Computed properties of HfTa4NbC6 (Cm)

HfTa4NbC6 was built from TiTa4NbC6 (Cm; itself made from TaC by substitution) by replacing Ti by Hf.

Method
The geometry is from PBE (VASP, 520 eV cutoff) under symmetry constraints. Values from the machine-learned potential SevenNet-0 follow a separate relaxation.

Computing times, on virtual CPUs of a shared server
Method | k-points | One run
PBE (VASP) | 11×11×11 | 3 min on 16 CPUs
SevenNet-0 | n/a | under 1 s on 1 CPU
One run is the wall time to compute the 12-atom cell from scratch, at fixed geometry with those k-points, plus any analysis of its bands, orbitals and charges, which differs between methods.

The density of states is a broadened average over interpolated bands, and can be 20% or more from the value at the Fermi level itself. The formation energy's elemental references include diamond-cubic C.

Properties
Property | PBE | SevenNet-0
Formation energy (eV/atom) | −0.719 | −0.704
Volume per atom (Å³) | 11.42 | 11.47
Bulk modulus (GPa) | n/a | 303
Density of states within 0.4 eV of E_F (states/eV per atom) | 0.31 | n/a

It has no band gap in PBE, and the states at the Fermi level are mainly Ta d and C p.

Stability
At 0 K, SevenNet-0 finds no imaginary vibration in a supercell of 24 atoms.

Structure
The crystal is monoclinic (Cm). Its primitive cell in fractional coordinates:
a, b, c = 3.184, 5.521, 8.423 Å; α, β, γ = 77.42°, 100.89°, 106.76°
C 0.003 0.7546 0.2514
C 0.6648 0.75 0.5797
C 0.9956 0.2435 0.7476
C 0.3373 0.7574 0.9173
C 0.6664 0.2468 0.0859
C 0.3327 0.2476 0.4178
Hf 0.6665 0.4989 0.8341
Nb 0.3342 0.4999 0.1686
Ta 0.0014 0.9994 0.0034
Ta 0.6679 0.0029 0.3328
Ta 0.9985 0.5006 0.4965
Ta 0.3316 0.9983 0.665